Crystal record: La2MnVO6 (P4/mmm)

This crystal was modelled from La2TiVO6 (P4/mmm; itself made from LaTiO3 by substitution) by replacing Ti by Mn.

Method
The geometry is from PBE (VASP, 520 eV cutoff) under symmetry constraints. Values from the machine-learned potential MACE-MPA-0 follow a separate relaxation.

Computing times, on virtual CPUs of a shared server
Method | k-points | One run
PBE (VASP) | 8×8×4 | 2.6 min on 16 CPUs
MACE-MPA-0 | n/a | under 1 s on 1 CPU
One run is the wall time to compute the 10-atom cell from scratch, at fixed geometry with those k-points, plus any analysis of its bands, orbitals and charges, which differs between methods.

A machine-learned potential finds that this structure, once disturbed, distorts and gains at least 100 meV per atom. The density of states is a broadened average over interpolated bands, and can be 20% or more from the value at the Fermi level itself. In a related crystal, the spin moment per atom still moved on a denser k-mesh. PBE often misses the gap of magnetic compounds like this one. The formation energy's elemental references include antiferromagnetic fcc Mn. The spins were started parallel, and another order may lie lower.

Structure
{"space_group": "P4/mmm (No. 123)", "abc_angstrom": [3.88, 3.88, 7.887], "angles": [90, 90, 90], "sites": [["O", "2h", 0.5, 0.5, 0.2486], ["O", "2f", 0, 0.5, 0], ["O", "2e", 0, 0.5, 0.5], ["Mn", "1c", 0.5, 0.5, 0], ["V", "1d", 0.5, 0.5, 0.5], ["La", "2g", 0, 0, 0.2435]]}

Properties
Property | Method and value
Formation energy (eV/atom) | PBE gives −2.740
Spin moment per atom (μB) | PBE gives 0.49
Volume per atom (Å³) | PBE gives 11.87, MACE-MPA-0 gives 12.38
Density of states at E_F (states/eV per atom) | PBE gives 0.43

It has no band gap in PBE, and the states at the Fermi level are mainly V d and Mn d. Local-orbital PBEsol in the program CP2K has no result, as it didn't converge within the allowed steps.

Stability
At 0 K, MACE-MPA-0 finds it unstable, with imaginary vibration at the zone centre (down to 86i cm⁻¹).